Relaxed structures: Nb2Cr2CN

Films of Nb2Cr2CN with (010) faces were cut to different thicknesses. Each has the bulk's composition, and bare surfaces. Indices refer to the conventional cell of the ordered crystal (P21/m). On the tetragonal axes of the simpler crystal in which C and N aren't told apart, (010) is of the type {100}. The in-plane lattice was held at the bulk's, and all atoms relaxed.

The (010) surface of Nb2Cr2CN (P21/m), 6.1 Å film, relaxed in PBEsol:
24
Lattice="7.2201 -0.0004 0 -0.0041 6.0828 0 0 0 17.5528" pbc="T T F"
C 1.124 0.758 6.45
Nb 6.288 0.78 6.518
N 1.136 3.805 6.508
Nb 6.358 3.787 6.531
Cr 3.004 3.785 6.747
Cr 3.023 0.783 6.75
N 6.155 2.278 7.928
C 6.144 5.324 7.91
Cr 4.17 2.308 7.985
Cr 4.135 5.299 7.981
Nb 1.153 2.264 8.057
Nb 1.146 5.341 8.064
Nb 6.07 0.741 9.489
Nb 6.063 3.819 9.496
C 1.072 0.758 9.643
Cr 3.081 0.784 9.572
N 1.061 3.804 9.625
Cr 3.046 3.775 9.567
Cr 4.212 2.298 10.806
Cr 4.193 5.299 10.802
Nb 0.858 2.295 11.022
N 6.08 2.277 11.044
Nb 0.928 5.303 11.035
C 6.091 5.324 11.103

The (010) surface of Nb2Cr2CN (P21/m), 9.1 Å film, relaxed in PBEsol:
36
Lattice="7.2201 -0.0004 0 -0.0041 6.0828 0 0 0 20.588" pbc="T T F"
C 1.132 0.757 6.413
Nb 6.304 0.777 6.539
N 1.148 3.806 6.468
Nb 6.381 3.789 6.546
Cr 3.032 0.778 6.761
Cr 3.025 3.786 6.754
N 6.174 2.281 7.907
C 6.165 5.324 7.909
Nb 1.197 2.267 7.997
Cr 4.178 2.307 8.019
Nb 1.187 5.335 8.01
Cr 4.146 5.3 8.006
Nb 6.1 0.752 9.497
Nb 6.047 3.811 9.493
C 1.078 0.763 9.562
Cr 3.048 0.779 9.591
N 1.047 3.796 9.558
Cr 3.014 3.779 9.589
Cr 4.202 2.303 10.999
N 6.169 2.287 11.03
Cr 4.168 5.303 10.997
C 6.138 5.319 11.026
Nb 1.169 2.271 11.095
Nb 1.116 5.331 11.091
Nb 6.029 0.748 12.578
Cr 3.07 0.783 12.582
Cr 3.038 3.775 12.569
Nb 6.019 3.815 12.591
C 1.051 0.759 12.679
N 1.041 3.802 12.681
Cr 4.191 2.296 13.834
Cr 4.184 5.304 13.827
Nb 0.835 2.293 14.042
Nb 0.912 5.305 14.049
N 6.068 2.277 14.12
C 6.083 5.325 14.175
